Relaxed structures: TaNb7N4

In TaNb7N4, every Nb atom was replaced by Ti or Hf. Each began in the structure of TaNb7N4, and the atoms and the lattice relaxed within its symmetry.

TaNb7N4 (P3m1), relaxed in PBEsol:
{"group": "P3m1", "cell": {"a": 3.111, "c": 19.194}, "sites": [["N", "1a", 0, 0, 0.125], ["N", "1a", 0, 0, 0.3762], ["N", "1a", 0, 0, 0.6246], ["N", "1a", 0, 0, 0.8748], ["Nb", "1b", "1/3", "2/3", 0.1866], ["Nb", "1b", "1/3", "2/3", 0.6863], ["Nb", "1b", "1/3", "2/3", 0.9364], ["Nb", "1c", "2/3", "1/3", 0.0634], ["Nb", "1c", "2/3", "1/3", 0.3135], ["Nb", "1c", "2/3", "1/3", 0.5628], ["Nb", "1c", "2/3", "1/3", 0.8132], ["Ta", "1b", "1/3", "2/3", 0.4375]]}

TaNb7N4 (P3m1), relaxed in r2SCAN+SOC:
{"group": "P3m1", "cell": {"a": 3.121, "c": 19.41}, "sites": [["N", "1a", 0, 0, 0.1251], ["N", "1a", 0, 0, 0.3767], ["N", "1a", 0, 0, 0.6244], ["N", "1a", 0, 0, 0.8747], ["Nb", "1b", "1/3", "2/3", 0.1871], ["Nb", "1b", "1/3", "2/3", 0.6866], ["Nb", "1b", "1/3", "2/3", 0.9369], ["Nb", "1c", "2/3", "1/3", 0.0629], ["Nb", "1c", "2/3", "1/3", 0.3131], ["Nb", "1c", "2/3", "1/3", 0.562], ["Nb", "1c", "2/3", "1/3", 0.8126], ["Ta", "1b", "1/3", "2/3", 0.4379]]}

TaNb7N4 (P3m1), relaxed in HSE06:
{"group": "P3m1", "cell": {"a": 3.112, "c": 19.239}, "sites": [["N", "1a", 0, 0, 0.1249], ["N", "1a", 0, 0, 0.3761], ["N", "1a", 0, 0, 0.6247], ["N", "1a", 0, 0, 0.8748], ["Nb", "1b", "1/3", "2/3", 0.1864], ["Nb", "1b", "1/3", "2/3", 0.6863], ["Nb", "1b", "1/3", "2/3", 0.9362], ["Nb", "1c", "2/3", "1/3", 0.0634], ["Nb", "1c", "2/3", "1/3", 0.3134], ["Nb", "1c", "2/3", "1/3", 0.563], ["Nb", "1c", "2/3", "1/3", 0.8133], ["Ta", "1b", "1/3", "2/3", 0.4374]]}

TaNb7N4 (P3m1), relaxed in HSE12s:
{"group": "P3m1", "cell": {"a": 3.104, "c": 19.234}, "sites": [["N", "1a", 0, 0, 0.1249], ["N", "1a", 0, 0, 0.3761], ["N", "1a", 0, 0, 0.6248], ["N", "1a", 0, 0, 0.8748], ["Nb", "1b", "1/3", "2/3", 0.1863], ["Nb", "1b", "1/3", "2/3", 0.6863], ["Nb", "1b", "1/3", "2/3", 0.9362], ["Nb", "1c", "2/3", "1/3", 0.0634], ["Nb", "1c", "2/3", "1/3", 0.3134], ["Nb", "1c", "2/3", "1/3", 0.5631], ["Nb", "1c", "2/3", "1/3", 0.8133], ["Ta", "1b", "1/3", "2/3", 0.4374]]}

TaTi7N4 (P3m1), relaxed in PBEsol:
{"group": "P3m1", "cell": {"a": 2.984, "c": 19.03}, "sites": [["N", "1a", 0, 0, 0.1243], ["N", "1a", 0, 0, 0.3715], ["N", "1a", 0, 0, 0.6262], ["N", "1a", 0, 0, 0.8754], ["Ta", "1b", "1/3", "2/3", 0.4392], ["Ti", "1b", "1/3", "2/3", 0.1848], ["Ti", "1b", "1/3", "2/3", 0.6875], ["Ti", "1b", "1/3", "2/3", 0.9359], ["Ti", "1c", "2/3", "1/3", 0.0636], ["Ti", "1c", "2/3", "1/3", 0.3113], ["Ti", "1c", "2/3", "1/3", 0.5656], ["Ti", "1c", "2/3", "1/3", 0.8146]]}

TaTi7N4 (P3m1), relaxed in r2SCAN+SOC:
{"group": "P3m1", "cell": {"a": 3.002, "c": 19.169}, "sites": [["N", "1a", 0, 0, 0.1244], ["N", "1a", 0, 0, 0.3718], ["N", "1a", 0, 0, 0.626], ["N", "1a", 0, 0, 0.8753], ["Ta", "1b", "1/3", "2/3", 0.4397], ["Ti", "1b", "1/3", "2/3", 0.1854], ["Ti", "1b", "1/3", "2/3", 0.6878], ["Ti", "1b", "1/3", "2/3", 0.9363], ["Ti", "1c", "2/3", "1/3", 0.0632], ["Ti", "1c", "2/3", "1/3", 0.311], ["Ti", "1c", "2/3", "1/3", 0.565], ["Ti", "1c", "2/3", "1/3", 0.8141]]}

TaTi7N4 (P3m1), relaxed in HSE06:
{"group": "P3m1", "cell": {"a": 2.99, "c": 19.058}, "sites": [["N", "1a", 0, 0, 0.1242], ["N", "1a", 0, 0, 0.3711], ["N", "1a", 0, 0, 0.6264], ["N", "1a", 0, 0, 0.8754], ["Ta", "1b", "1/3", "2/3", 0.4396], ["Ti", "1b", "1/3", "2/3", 0.1852], ["Ti", "1b", "1/3", "2/3", 0.6881], ["Ti", "1b", "1/3", "2/3", 0.9361], ["Ti", "1c", "2/3", "1/3", 0.0632], ["Ti", "1c", "2/3", "1/3", 0.3107], ["Ti", "1c", "2/3", "1/3", 0.5655], ["Ti", "1c", "2/3", "1/3", 0.8145]]}

TaTi7N4 (P3m1), relaxed in HSE12s:
{"group": "P3m1", "cell": {"a": 2.98, "c": 19.033}, "sites": [["N", "1a", 0, 0, 0.1243], ["N", "1a", 0, 0, 0.3708], ["N", "1a", 0, 0, 0.6264], ["N", "1a", 0, 0, 0.8754], ["Ta", "1b", "1/3", "2/3", 0.4396], ["Ti", "1b", "1/3", "2/3", 0.1853], ["Ti", "1b", "1/3", "2/3", 0.6884], ["Ti", "1b", "1/3", "2/3", 0.9365], ["Ti", "1c", "2/3", "1/3", 0.0629], ["Ti", "1c", "2/3", "1/3", 0.3106], ["Ti", "1c", "2/3", "1/3", 0.5655], ["Ti", "1c", "2/3", "1/3", 0.8142]]}

TaHf7N4 (P3m1), relaxed in PBEsol:
{"group": "P3m1", "cell": {"a": 3.183, "c": 20.382}, "sites": [["Hf", "1b", "1/3", "2/3", 0.1893], ["Hf", "1b", "1/3", "2/3", 0.6842], ["Hf", "1b", "1/3", "2/3", 0.9366], ["Hf", "1c", "2/3", "1/3", 0.0645], ["Hf", "1c", "2/3", "1/3", 0.3165], ["Hf", "1c", "2/3", "1/3", 0.5587], ["Hf", "1c", "2/3", "1/3", 0.8115], ["N", "1a", 0, 0, 0.1269], ["N", "1a", 0, 0, 0.3791], ["N", "1a", 0, 0, 0.6207], ["N", "1a", 0, 0, 0.8742], ["Ta", "1b", "1/3", "2/3", 0.4377]]}

TaHf7N4 (P3m1), relaxed in r2SCAN+SOC:
{"group": "P3m1", "cell": {"a": 3.198, "c": 20.497}, "sites": [["Hf", "1b", "1/3", "2/3", 0.1897], ["Hf", "1b", "1/3", "2/3", 0.6848], ["Hf", "1b", "1/3", "2/3", 0.9371], ["Hf", "1c", "2/3", "1/3", 0.064], ["Hf", "1c", "2/3", "1/3", 0.316], ["Hf", "1c", "2/3", "1/3", 0.5585], ["Hf", "1c", "2/3", "1/3", 0.811], ["N", "1a", 0, 0, 0.1271], ["N", "1a", 0, 0, 0.3791], ["N", "1a", 0, 0, 0.6204], ["N", "1a", 0, 0, 0.8742], ["Ta", "1b", "1/3", "2/3", 0.4382]]}

TaHf7N4 (P3m1), relaxed in HSE06:
{"group": "P3m1", "cell": {"a": 3.204, "c": 20.521}, "sites": [["Hf", "1b", "1/3", "2/3", 0.1896], ["Hf", "1b", "1/3", "2/3", 0.6845], ["Hf", "1b", "1/3", "2/3", 0.9368], ["Hf", "1c", "2/3", "1/3", 0.0645], ["Hf", "1c", "2/3", "1/3", 0.3164], ["Hf", "1c", "2/3", "1/3", 0.5584], ["Hf", "1c", "2/3", "1/3", 0.8111], ["N", "1a", 0, 0, 0.1271], ["N", "1a", 0, 0, 0.3792], ["N", "1a", 0, 0, 0.6201], ["N", "1a", 0, 0, 0.8742], ["Ta", "1b", "1/3", "2/3", 0.438]]}

TaHf7N4 (P3m1), relaxed in HSE12s:
{"group": "P3m1", "cell": {"a": 3.202, "c": 20.527}, "sites": [["Hf", "1b", "1/3", "2/3", 0.1896], ["Hf", "1b", "1/3", "2/3", 0.6842], ["Hf", "1b", "1/3", "2/3", 0.9366], ["Hf", "1c", "2/3", "1/3", 0.0646], ["Hf", "1c", "2/3", "1/3", 0.3166], ["Hf", "1c", "2/3", "1/3", 0.5585], ["Hf", "1c", "2/3", "1/3", 0.8112], ["N", "1a", 0, 0, 0.1272], ["N", "1a", 0, 0, 0.3794], ["N", "1a", 0, 0, 0.62], ["N", "1a", 0, 0, 0.8742], ["Ta", "1b", "1/3", "2/3", 0.4379]]}

TaHf7N4 (P3m1), held on the lattice of TaNb7N4, relaxed in r2SCAN:
{"group": "P3m1", "cell": {"a": 3.122, "c": 19.403}, "sites": [["Hf", "1b", "1/3", "2/3", 0.1903], ["Hf", "1b", "1/3", "2/3", 0.6867], ["Hf", "1b", "1/3", "2/3", 0.9383], ["Hf", "1c", "2/3", "1/3", 0.0626], ["Hf", "1c", "2/3", "1/3", 0.3142], ["Hf", "1c", "2/3", "1/3", 0.5584], ["Hf", "1c", "2/3", "1/3", 0.8102], ["N", "1a", 0, 0, 0.1265], ["N", "1a", 0, 0, 0.3784], ["N", "1a", 0, 0, 0.6214], ["N", "1a", 0, 0, 0.8745], ["Ta", "1b", "1/3", "2/3", 0.4386]]}

TaHf7N4 (P3m1), held on the lattice of TaNb7N4, relaxed in PBEsol:
{"group": "P3m1", "cell": {"a": 3.111, "c": 19.194}, "sites": [["Hf", "1b", "1/3", "2/3", 0.19], ["Hf", "1b", "1/3", "2/3", 0.6866], ["Hf", "1b", "1/3", "2/3", 0.9381], ["Hf", "1c", "2/3", "1/3", 0.0627], ["Hf", "1c", "2/3", "1/3", 0.3143], ["Hf", "1c", "2/3", "1/3", 0.5587], ["Hf", "1c", "2/3", "1/3", 0.8106], ["N", "1a", 0, 0, 0.1263], ["N", "1a", 0, 0, 0.3782], ["N", "1a", 0, 0, 0.6218], ["N", "1a", 0, 0, 0.8746], ["Ta", "1b", "1/3", "2/3", 0.4382]]}

TaHf7N4 (P3m1), held on the lattice of TaNb7N4, relaxed in r2SCAN+SOC:
{"group": "P3m1", "cell": {"a": 3.121, "c": 19.41}, "sites": [["Hf", "1b", "1/3", "2/3", 0.1902], ["Hf", "1b", "1/3", "2/3", 0.6866], ["Hf", "1b", "1/3", "2/3", 0.9383], ["Hf", "1c", "2/3", "1/3", 0.0626], ["Hf", "1c", "2/3", "1/3", 0.3142], ["Hf", "1c", "2/3", "1/3", 0.5584], ["Hf", "1c", "2/3", "1/3", 0.8102], ["N", "1a", 0, 0, 0.1265], ["N", "1a", 0, 0, 0.3783], ["N", "1a", 0, 0, 0.6214], ["N", "1a", 0, 0, 0.8745], ["Ta", "1b", "1/3", "2/3", 0.4387]]}

TaHf7N4 (P3m1), held on the lattice of TaNb7N4, relaxed in HSE06:
{"group": "P3m1", "cell": {"a": 3.113, "c": 19.234}, "sites": [["Hf", "1b", "1/3", "2/3", 0.19], ["Hf", "1b", "1/3", "2/3", 0.6865], ["Hf", "1b", "1/3", "2/3", 0.9381], ["Hf", "1c", "2/3", "1/3", 0.0629], ["Hf", "1c", "2/3", "1/3", 0.3144], ["Hf", "1c", "2/3", "1/3", 0.5584], ["Hf", "1c", "2/3", "1/3", 0.8104], ["N", "1a", 0, 0, 0.1265], ["N", "1a", 0, 0, 0.3784], ["N", "1a", 0, 0, 0.6213], ["N", "1a", 0, 0, 0.8746], ["Ta", "1b", "1/3", "2/3", 0.4385]]}

TaHf7N4 (P3m1), held on the lattice of TaNb7N4, relaxed in HSE12s:
{"group": "P3m1", "cell": {"a": 3.104, "c": 19.233}, "sites": [["Hf", "1b", "1/3", "2/3", 0.19], ["Hf", "1b", "1/3", "2/3", 0.6864], ["Hf", "1b", "1/3", "2/3", 0.938], ["Hf", "1c", "2/3", "1/3", 0.0629], ["Hf", "1c", "2/3", "1/3", 0.3145], ["Hf", "1c", "2/3", "1/3", 0.5584], ["Hf", "1c", "2/3", "1/3", 0.8104], ["N", "1a", 0, 0, 0.1266], ["N", "1a", 0, 0, 0.3785], ["N", "1a", 0, 0, 0.6212], ["N", "1a", 0, 0, 0.8745], ["Ta", "1b", "1/3", "2/3", 0.4384]]}
